Crystal record: Fe6AlSn (P4/mmm)

The starting structure is a calculated one from the Open Quantum Materials Database.

The geometry is from PBEsol (VASP, 500 eV cutoff) under symmetry constraints. Single-point runs followed with OFR2 (VASP) and r2SCAN (GPAW).

Computing times, on virtual CPUs of a shared Intel Xeon server
Method | k-points | One run
PBEsol (VASP) | 10×10×7 | not given
OFR2 (VASP) | 10×10×7 | not given
r2SCAN (GPAW) | 10×10×7 | 6.9 min on 8 CPUs
PBEsol+DMFT (w2dynamics) | 10×10×8 | not given
One run is the wall time to compute the 8-atom cell from scratch, at fixed geometry with those k-points, plus any analysis of its bands, orbitals and charges, which differs between methods. DMFT's k-points and times are for primitive cells, which can have fewer atoms, and one run covers its bands and all the iterations of its loop.

The anisotropy is the energy with the spins across an axis, as a mean over such directions, less that with them along it. Here that axis is the crystal's main axis of symmetry. It is the spin-orbit part alone, with no dipolar or shape energy, for a perfectly ordered crystal at 0 K, from the magnetic force theorem on a finer k-mesh than the one listed (in the first method, 16×16×11). In tests on 17 metals, PBEsol gave the measured sign for 16, but came within a factor of two for only 10. OFR2 is an orbital-free form of r2SCAN, made for metals, which takes the density's Laplacian in place of the kinetic energy density. The spins were started parallel, and another order may lie lower.

Formation energy (eV/atom): PBEsol gives −0.073
Spin moment per atom (μB): PBEsol gives 1.47, OFR2 gives 1.59, r2SCAN gives 1.79
Volume per atom (Å³): PBEsol gives 12.12
Magnetocrystalline anisotropy (positive for an easy axis), in meV/atom: PBEsol gives −0.016

It has no band gap in PBEsol, and the states at the Fermi level are mainly Fe d. r2SCAN in the program VASP has no result, as it relaxes the parent to another structure. The machine-learned potential SevenNet-l3i5 has no result, as it relaxes the parent to another structure. Dynamical mean-field theory (PBEsol+DMFT in w2dynamics; U = 6.6 eV and J = 0.82 eV on Fe d) describes the paramagnet at 600 K. Such results depend on U and J. The paramagnet is a bad metal, in which d electrons of Fe scatter too strongly to form quasiparticles, so it has no mass enhancement. It has unscreened d moments of up to 2.4 μB.

The crystal is tetragonal (P4/mmm). Its primitive cell in fractional coordinates:
a, b, c = 4.048, 4.048, 5.919 Å; α, β, γ = 90°, 90°, 90°
Al 0 0 0.5
Fe 0 0 0
Fe 0.5 0.5 0.5
Fe 0 0.5 0.2645
Fe 0 0.5 0.7355
Fe 0.5 0 0.2645
Fe 0.5 0 0.7355
Sn 0.5 0.5 0